Computed properties of YIrAsO (P4/nmm)

The starting structure is a calculated one from the Open Quantum Materials Database.

How was it computed?
The geometry is from r2SCAN (our DFT code, 500 eV cutoff) under symmetry constraints. Values from PBEsol (our DFT code) and the machine-learned potential PET-OMAD-S follow a separate relaxation.

Computing times, on virtual CPUs of a shared AMD EPYC server
Method | k-points | One run
r2SCAN (our DFT code) | 10×10×5 | 64 s on 1 CPU
r2SCAN (VASP) | 10×10×5 | not given
PBEsol (our DFT code) | 10×10×5 | 32 s on 1 CPU
r2SCAN (our DFT code, second run) | 10×10×5 | 46 s on 1 CPU
HSE06 (our DFT code) | 8×8×4 | 74 s on 4 CPUs
HSE03 (our DFT code) | 8×8×4 | 73 s on 4 CPUs
PET-OMAD-S | n/a | under 1 s on 1 CPU
One run is the wall time to compute the 8-atom cell from scratch, at fixed geometry with those k-points, plus any analysis of its bands, orbitals and charges, which differs between methods.

The density of states is a broadened average over interpolated bands, and can be 20% or more from the value at the Fermi level itself. A review of the runs doubts the density of states, as the average over energy may be far from the value at the Fermi level itself, and can even change the other way.

What does the calculation predict?
Formation energy (eV/atom): r2SCAN gives −2.018, PBEsol gives −1.864
Volume per atom (Å³): r2SCAN gives 16.35, PBEsol gives 15.90, PET-OMAD-S gives 15.98
Bulk modulus (GPa): PBEsol gives 123, PET-OMAD-S gives 119
Density of states at E_F (states/eV per atom): r2SCAN gives 0.25, PBEsol gives 0.26
Shear modulus (GPa): PBEsol gives 60, PET-OMAD-S gives 56
Debye temperature from elasticity (K): PBEsol gives 328, PET-OMAD-S gives 317
Highest phonon at Γ (cm⁻¹): PBEsol gives 471, PET-OMAD-S gives 464

It has no band gap in r2SCAN. It has none in HSE06 or HSE03 either.

What is known of its stability?
At 0 K, PBEsol finds no imaginary vibration at the zone centre.

Where are the atoms?
The crystal is tetragonal (P4/nmm). Its primitive cell in POSCAR format:
YIrAsO
1.0
4.0071 0 0
0 4.0071 0
0 0 8.1442
O As Y Ir
2 2 2 2
Direct
0 0 0.5
0.5 0.5 0.5
0.5 0 0.8263
0 0.5 0.1737
0.5 0 0.3706
0 0.5 0.6294
0 0 0
0.5 0.5 0